Hexagonal Sc2AlN from first principles

The starting structure is a calculated one from the Alexandria database (agm002164195).

r2SCAN: meta-GGA DFT (our DFT code), gave the structure
PBEsol: plane-wave DFT (VASP), relaxed for itself
PET-OMAD-S: machine-learned potential, relaxed for itself
MS-PBEl: meta-GGA DFT (VASP), relaxed for itself

Computing times, on virtual CPUs of a shared AMD EPYC server
Method | k-points | One run
r2SCAN (our DFT code) | 14×14×3 | 42 s on 1 CPU
r2SCAN (VASP) | 14×14×3 | not given
PBEsol (VASP) | 14×14×3 | not given
r2SCAN (our DFT code, second run) | 14×14×3 | 28 s on 1 CPU
MS-PBEl (VASP) | 14×14×3 | not given
HSE06 (our DFT code) | 13×13×3 | 32 s on 8 CPUs
HSEsol (our DFT code) | 13×13×3 | 37 s on 6 CPUs
PET-OMAD-S | n/a | under 1 s on 1 CPU
One run is the wall time to compute the 8-atom cell from scratch, at fixed geometry with those k-points, plus any analysis of its bands, orbitals and charges, which differs between methods.

MS-PBEl is a meta-GGA “made simple”, meant for molecules on metals. The density of states is a broadened average over interpolated bands, and can be 20% or more from the value at the Fermi level itself. The k-mesh alone can make changes of about 3% in the density of states, so its trend here is hardly resolved.

data_Sc2AlN
_symmetry_space_group_name_H-M 'P63/mmc'
_symmetry_Int_Tables_number 194
_cell_length_a 3.204
_cell_length_b 3.204
_cell_length_c 14.51
_cell_angle_alpha 90
_cell_angle_beta 90
_cell_angle_gamma 120
loop_
_atom_site_label
_atom_site_fract_x
_atom_site_fract_y
_atom_site_fract_z
N1 0 0 0
Al1 0.3333 0.6667 0.25
Sc1 0.6667 0.3333 0.0846

Property | r2SCAN | PBEsol | PET-OMAD-S | MS-PBEl
Formation energy (eV/atom) | −1.261 | −1.223 | −1.241 | −1.113
Bulk modulus (GPa) | n/a | 112 | 100 | n/a
Density of states within 0.4 eV of E_F (states/eV per atom) | 0.49 | 0.59 | n/a | 0.48
Shear modulus (GPa) | n/a | 79 | 65 | n/a

At 0 K, PBEsol finds no imaginary vibration at the zone centre.